Crystal record: Cu2SSe (R-3m)

Cu2SSe was derived from Mn2SSe (R-3m; itself made from MnS by substitution) by replacing Mn by Cu.

Method
We optimised the atoms and lattice with plane-wave PBEsol in VASP, keeping the symmetry. For comparison we relaxed it with the machine-learned potential PET-OMat-S.

Computing times, on virtual CPUs of a shared server
Method | k-points | One run
PBEsol (VASP) | 10×6×6 | 2.4 min on 2 CPUs
PET-OMat-S | n/a | under 1 s on 1 CPU
One run is the wall time to compute the 8-atom cell from scratch, at fixed geometry with those k-points, plus any analysis of its bands, orbitals and charges, which differs between methods.

A machine-learned potential finds that this structure, once disturbed, distorts and gains at least 51 meV per atom. The density of states is a broadened average over interpolated bands, and can be 20% or more from the value at the Fermi level itself. The formation energy's elemental references include the S8 molecule.

Structure
The crystal is trigonal (R-3m). Its 8-atom cell in JSON:
{"lattice_angstrom": [[1.7383, 3.0109, 0.0], [-5.215, 3.0109, 0.0001], [-1.7382, 1.0036, 5.7197]], "species": ["S", "S", "Cu", "Cu", "Cu", "Cu", "Se", "Se"], "fractional": [[0.5, 0.0, 0.5], [0.0, 0.5, 0.5], [0.0, 0.756, 0.7322], [0.0, 0.244, 0.2678], [0.5, 0.256, 0.7322], [0.5, 0.744, 0.2678], [0.0, 0.0, 0.0], [0.5, 0.5, 0.0]]}

Stability
At 0 K, PET-OMat-S finds it unstable, with imaginary vibration at the zone centre (down to 82i cm⁻¹).

Properties
Method | Formation energy (eV/atom) | Volume per atom (Å³) | Bulk modulus (GPa) | Density of states within 0.4 eV of E_F (states/eV per atom)
PBEsol | −0.125 | 14.97 | n/a | 0.50
PET-OMat-S | −0.069 | 15.59 | 96 | n/a

It has no band gap in PBEsol, and the states at the Fermi level are mainly Cu d, Se p and S p.